Computed properties of KAgReBrCl5 (P1)

KAgReBrCl5 was derived from KAgOsCl6 (P312) by replacing Os by Re, then replacing 16.7% of the Cl by Br in an ordered pattern.

VASP relaxed the cell in r2SCAN, with PBE PAW potentials (Cl, K_sv, Br, Ag, Re), a 450 eV cutoff, Gaussian smearing of 0.02 eV. That geometry also served for the hybrid r2SCANh (VASP).

Computing times, on virtual CPUs of a shared Intel Xeon server
Method | k-points | One run
r2SCAN (VASP) | 4×4×4 | not given
r2SCAN (GPAW) | 4×4×4 | 9.7 min on 8 CPUs
TM (VASP) | 4×4×4 | not given
r2SCANh (VASP) | 3×3×2 | not given
One run is the wall time to compute the 9-atom cell from scratch, at fixed geometry with those k-points, plus any analysis of its bands, orbitals and charges, which differs between methods.

Spin-orbit coupling is left out of the properties listed below, though the crystal holds Re. The formation energy's elemental references include the Br2 molecule. r2SCANh is a global hybrid on r2SCAN. The spins were started parallel, and another order may lie lower.

The crystal is triclinic (P1). Its primitive cell in JSON:
{"lattice_angstrom": [[6.752, 0.0668, -0.1841], [-3.3179, 5.8782, 0.0512], [-0.1812, -0.0454, 6.5805]], "species": ["Br", "Cl", "Cl", "Cl", "Cl", "Cl", "K", "Ag", "Re"], "fractional": [[0.38, 0.0555, 0.717], [0.9629, 0.3183, 0.6916], [0.7054, 0.6383, 0.6903], [0.957, 0.5822, 0.2723], [0.611, 0.0248, 0.282], [0.3977, 0.3797, 0.2801], [0.98, 0.9994, 0.0403], [0.3343, 0.6661, 0.5397], [0.6716, 0.3357, 0.4866]]}

At 0 K, the machine-learned potential MACE-MPA-0 finds a vibration that is very soft or unstable.

Property | r2SCAN | r2SCANh
Band gap (eV) | 1.50 | 2.40
Formation energy (eV/atom) | −1.088 | n/a
Spin moment per atom (μB) | 0.33 | 0.33
Volume per atom (Å³) | 29.16 | n/a

In r2SCAN the valence edge is mainly Re d and Ag d; the conduction edge is mainly Re d. PBEsol in the program GPAW disagrees on the band gap, giving 0.64 eV. The machine-learned potential MACE-MPA-0 disagrees on the volume per atom, giving 31.52 Å³. The hybrid HSE06 in the program VASP has no result, as it failed a test of convergence.